Crystal record: Li3H2F (Immm)

Li3H2F was derived from Cs3H2F (Immm) by replacing Cs by Li.

We optimised the atoms and lattice with plane-wave r2SCAN in our DFT code, keeping the symmetry. For comparison we relaxed it with the hybrid HSE06 (our DFT code), PBEsol (our DFT code) and the hybrid PBE0-1/3+SOC (our DFT code).

Computing times, on virtual CPUs of a shared Intel Xeon server
Method | k-points | One run
r2SCAN (our DFT code) | 8×8×8 | 40 s on 1 CPU
PBEsol (our DFT code) | 8×8×8 | 45 s on 1 CPU
HSE06 (our DFT code) | 5×5×5 | 76 s on 1 CPU
PBE0-1/3+SOC (our DFT code) | 5×5×5 | 2.5 min on 2 CPUs
One run is the wall time to compute the 6-atom cell from scratch, at fixed geometry with those k-points, plus any analysis of its bands, orbitals and charges, which differs between methods. Semilocal runs correct the energies, forces and stresses of HSE06 (our DFT code) and PBE0-1/3+SOC (our DFT code) for a coarse k-mesh, and a single run's time leaves them out.

The PBE0-1/3+SOC k-mesh misses a band edge, which was reached by a step of 0.24 eV along the r2SCAN bands. PBE0-1/3 is a global hybrid on PBE, with a third of exact exchange in place of PBE0's quarter. PBE0-1/3 typically makes a semiconductor's gap 1.1 eV too wide. The HSE06 k-mesh is coarse, which can put its gap about 0.05 eV off.

Property | r2SCAN | HSE06 | PBEsol | PBE0-1/3+SOC
Band gap (eV) | 5.11 | 5.59 | 4.22 | 6.98
Formation energy (eV/atom) | −1.352 | −1.303 | −1.266 | n/a
Volume per atom (Å³) | 8.06 | 8.06 | 8.03 | 8.00
Mean static permittivity | 10.5 | n/a | 10.8 | n/a
Bulk modulus (GPa) | n/a | 47 | 46 | 48
Harmonic-mean electron mass (m_e) | 0.684 | 0.667 | 0.674 | n/a
Harmonic-mean hole mass (m_e) | 0.93 | 0.84 | 0.86 | n/a
Long-wavelength refractive index | 1.69 | n/a | 1.78 | n/a

In r2SCAN the gap is indirect; the valence edge is mainly H s; the conduction edge is mainly Li s. AK13 in the program VASP disagrees on the harmonic-mean hole mass, giving 1.62 m_e.

At 0 K, r2SCAN finds no imaginary vibration at the zone centre.

The crystal is orthorhombic (Immm). Its primitive cell in POSCAR format:
Li3H2F
1.0
0 -2.8298 0
-4.0124 0 0
2.0062 1.4149 -4.2615
H F Li
2 1 3
Direct
0.3327 0.8327 0.6654
0.6673 0.1673 0.3346
0 0.5 0
0 0 0
0.664 0.664 0.328
0.336 0.336 0.672

Li has 2 F at 1.99 to 2.01 and 4 H at 2.01 to 2.02 Å.